Relaxed structures: Hf6FeGe2

One point defect at a time was put into Hf6FeGe2: Fe-on-Ge antisite; Hf vacancy (14-fold site). The perfect cell has 27 atoms. Its lattice was held, and the atoms relaxed.

Hf6FeGe2 (P31m), relaxed in r2SCAN:
{"group": "P31m", "cell": {"a": 7.519, "c": 3.464}, "sites": [["Fe", "1a", 0, 0, 0.9999], ["Ge", "2b", "1/3", "2/3", 0.5001], ["Hf", "3c", 0, 0.4048, 0.9999], ["Hf", "3c", 0, 0.7529, 0.5001]]}

Hf6FeGe2 (P31m), relaxed in PBEsol:
{"group": "P31m", "cell": {"a": 7.467, "c": 3.428}, "sites": [["Fe", "1a", 0, 0, 0.0002], ["Ge", "2b", "1/3", "2/3", 0.4999], ["Hf", "3c", 0, 0.2486, 0.5], ["Hf", "3c", 0, 0.5949, 0]]}

Hf6FeGe2 (started in P31m), relaxed in r2SCAN+rVV10:
{"group": "P-62m", "cell": {"a": 7.496, "c": 3.449}, "sites": [["Fe", "1b", 0, 0, 0.5], ["Ge", "2c", "1/3", "2/3", 0], ["Hf", "3f", 0, 0.7525, 0], ["Hf", "3g", 0, 0.4048, 0.5]]}

A neutral Fe-on-Ge antisite in Hf6FeGe2 (P31m), 27-atom cell, relaxed in r2SCAN:
{"group": "R3", "cell": {"a": 13.023, "c": 10.392}, "sites": [["Fe", "3a", 0, 0, 0.436], ["Fe", "9b", 0.0076, 0.3342, 0.6697], ["Ge", "3a", 0, 0, 0.1811], ["Ge", "3a", 0, 0, 0.8366], ["Ge", "9b", 0.0071, 0.67, 0.5019], ["Hf", "9b", 0.0797, 0.2459, 0.4944], ["Hf", "9b", 0.0807, 0.251, 0.1734], ["Hf", "9b", 0.0812, 0.2482, 0.8385], ["Hf", "9b", 0.1895, 0.1293, 0.6596], ["Hf", "9b", 0.1916, 0.7333, 0.0021], ["Hf", "9b", 0.1987, 0.1341, 0.0092]]}

A neutral Fe-on-Ge antisite in Hf6FeGe2 (P31m), 27-atom cell, relaxed in PBEsol:
{"group": "R3", "cell": {"a": 12.933, "c": 10.284}, "sites": [["Fe", "3a", 0, 0, 0.1047], ["Fe", "9b", 0.0038, 0.3338, 0.3362], ["Ge", "3a", 0, 0, 0.5039], ["Ge", "3a", 0, 0, 0.8479], ["Ge", "9b", 0.0066, 0.6696, 0.1684], ["Hf", "9b", 0.0807, 0.2459, 0.1633], ["Hf", "9b", 0.0814, 0.2479, 0.5035], ["Hf", "9b", 0.0818, 0.2505, 0.8391], ["Hf", "9b", 0.1895, 0.1294, 0.3267], ["Hf", "9b", 0.1926, 0.7341, 0.6686], ["Hf", "9b", 0.1976, 0.1338, 0.6754]]}

A neutral Fe-on-Ge antisite in Hf6FeGe2 (P31m), 27-atom cell, relaxed in r2SCAN+rVV10:
{"group": "R3", "cell": {"a": 12.983, "c": 10.348}, "sites": [["Fe", "3a", 0, 0, 0.4363], ["Fe", "9b", 0.0075, 0.3347, 0.6697], ["Ge", "3a", 0, 0, 0.1812], ["Ge", "3a", 0, 0, 0.8367], ["Ge", "9b", 0.007, 0.6699, 0.5018], ["Hf", "9b", 0.0799, 0.2459, 0.4949], ["Hf", "9b", 0.0811, 0.2507, 0.1738], ["Hf", "9b", 0.0814, 0.248, 0.8379], ["Hf", "9b", 0.1893, 0.1293, 0.6593], ["Hf", "9b", 0.1916, 0.7336, 0.0023], ["Hf", "9b", 0.1984, 0.1339, 0.0089]]}

A neutral Hf vacancy (14-fold site) in Hf6FeGe2 (P31m), 27-atom cell, relaxed in r2SCAN:
26
Lattice="-7.519 0 -3.464 3.7595 6.5116 -3.464 3.7595 -6.5116 -3.464" pbc="T T T"
Fe -0.124 0.215 -10.27
Hf -0.861 -1.626 -8.673
Hf 1.838 -0.067 -8.673
Fe -0.159 0.275 -7.096
Hf -2.949 0.122 -6.978
Hf 1.369 2.615 -6.978
Hf -2.127 3.684 -6.963
Hf -2.318 -3.924 -6.902
Hf 1.537 -2.662 -6.95
Hf 4.557 0.046 -6.902
Ge -3.722 -2.068 -5.253
Hf -0.887 -1.562 -5.298
Hf 1.796 -0.013 -5.298
Ge 3.652 2.189 -5.253
Ge -0.017 -4.348 -5.183
Ge 3.774 -2.159 -5.183
Ge -3.753 2.117 -5.164
Ge 0.043 4.309 -5.164
Hf -5.691 -0.034 -5.091
Hf 2.875 4.912 -5.091
Hf -0.909 1.574 -5.028
Hf 1.557 -2.697 -3.426
Fe 0.092 -0.158 -3.43
Hf -3.046 -0.053 -3.427
Hf 1.569 2.611 -3.427
Hf -0.92 1.594 -1.851

A neutral Hf vacancy (14-fold site) in Hf6FeGe2 (P31m), 27-atom cell, relaxed in PBEsol:
26
Lattice="-7.4668 0 -3.4279 3.7334 6.4665 -3.4279 3.7334 -6.4665 -3.4279" pbc="T T T"
Fe -0.114 0.197 -10.153
Hf -0.866 -1.625 -8.577
Hf 1.84 -0.063 -8.577
Fe -0.138 0.238 -7.009
Hf 1.52 -2.632 -6.874
Hf -2.925 0.119 -6.909
Hf 1.36 2.593 -6.909
Hf -2.119 3.67 -6.895
Hf -2.3 -3.901 -6.833
Hf 4.529 0.041 -6.833
Ge -3.697 -2.058 -5.205
Hf -0.89 -1.57 -5.222
Hf 1.805 -0.015 -5.222
Ge 3.631 2.173 -5.205
Ge -0.02 -4.315 -5.125
Ge 3.747 -2.141 -5.125
Hf -5.643 -0.039 -5.061
Ge -3.732 2.106 -5.109
Ge 0.043 4.285 -5.109
Hf 2.856 4.868 -5.061
Hf -0.914 1.584 -4.988
Hf 1.555 -2.693 -3.389
Fe 0.063 -0.109 -3.404
Hf -3.024 -0.045 -3.392
Hf 1.551 2.596 -3.392
Hf -0.922 1.596 -1.819

A neutral Hf vacancy (14-fold site) in Hf6FeGe2 (P31m), 27-atom cell, relaxed in r2SCAN+rVV10:
26
Lattice="-7.4958 0 -3.4494 3.7479 6.4915 -3.4494 3.7479 -6.4915 -3.4494" pbc="T T T"
Fe -0.127 0.221 -10.219
Hf -0.86 -1.624 -8.636
Hf 1.836 -0.067 -8.636
Fe -0.158 0.274 -7.068
Hf -2.311 -3.911 -6.873
Hf 1.531 -2.653 -6.92
Hf 4.543 0.046 -6.873
Hf -2.942 0.12 -6.95
Hf 1.367 2.607 -6.95
Hf -2.12 3.672 -6.935
Hf -0.886 -1.562 -5.271
Hf 1.795 -0.014 -5.271
Ge -0.018 -4.335 -5.162
Ge 3.763 -2.152 -5.162
Ge -3.711 -2.064 -5.232
Ge 3.643 2.181 -5.232
Hf -5.672 -0.036 -5.073
Ge -3.743 2.111 -5.141
Ge 0.043 4.297 -5.141
Hf 2.867 4.895 -5.073
Hf -0.908 1.573 -5.01
Hf 1.557 -2.696 -3.41
Hf -3.036 -0.052 -3.413
Fe 0.085 -0.148 -3.418
Hf 1.563 2.603 -3.413
Hf -0.919 1.592 -1.841
